Computed properties of HgSnSbBi (R3m)

HgSnSbBi was built from ZnSnSbBi (R3m) by replacing Zn by Hg.

How was it computed?
The geometry is from r2SCAN (our DFT code, 500 eV cutoff) under symmetry constraints. Single-point runs followed with PBEsol+SOC (VASP). Values from PBEsol (our DFT code) and the machine-learned potential PET-OMat-S follow a separate relaxation.

Computing times, on virtual CPUs of a shared AMD EPYC server
Method | k-points | One run
r2SCAN (our DFT code) | 9×9×9 | 97 s on 1 CPU
PBEsol (our DFT code) | 9×9×9 | 45 s on 1 CPU
PBEsol+SOC (VASP) | 9×9×9 | not given
MVS (VASP) | 9×9×9 | not given
HSE06 (our DFT code) | 7×7×7 | 70 s on 6 CPUs
PET-OMat-S | n/a | under 1 s on 1 CPU
One run is the wall time to compute the 4-atom cell from scratch, at fixed geometry with those k-points, plus any analysis of its bands, orbitals and charges, which differs between methods.

A machine-learned potential finds that this structure, once disturbed, distorts and gains at least 41 meV per atom. The density of states is a broadened average over interpolated bands, and can be 20% or more from the value at the Fermi level itself.

Where are the atoms?
The crystal is trigonal (R3m). Its primitive cell in fractional coordinates:
a, b, c = 4.729, 4.729, 8.138 Å; α, β, γ = 106.89°, 90°, 120°
Hg 0.9986 0.9971 0.9957
Sn 0.4893 0.9786 0.468
Sb 0.8724 0.7448 0.6172
Bi 0.3627 0.7255 0.0882

What does the calculation predict?
Property | Method and value
Formation energy (eV/atom) | r2SCAN gives 0.117, PBEsol gives 0.134, PET-OMat-S gives 0.127
Volume per atom (Å³) | r2SCAN gives 37.12, PBEsol gives 36.36, PET-OMat-S gives 38.69
Bulk modulus (GPa) | PBEsol gives 40
Density of states at E_F (states/eV per atom) | r2SCAN gives 0.28, PBEsol gives 0.29, PBEsol+SOC gives 0.25
Shear modulus (GPa) | PBEsol gives 9
Debye temperature from elasticity (K) | PBEsol gives 110

It has no band gap in r2SCAN. It has none in HSE06 either.

What is known of its stability?
At 0 K, PBEsol finds no imaginary vibration at the zone centre, though PET-OMat-S finds a vibration that is very soft or unstable. In r2SCAN it is unstable against its elements.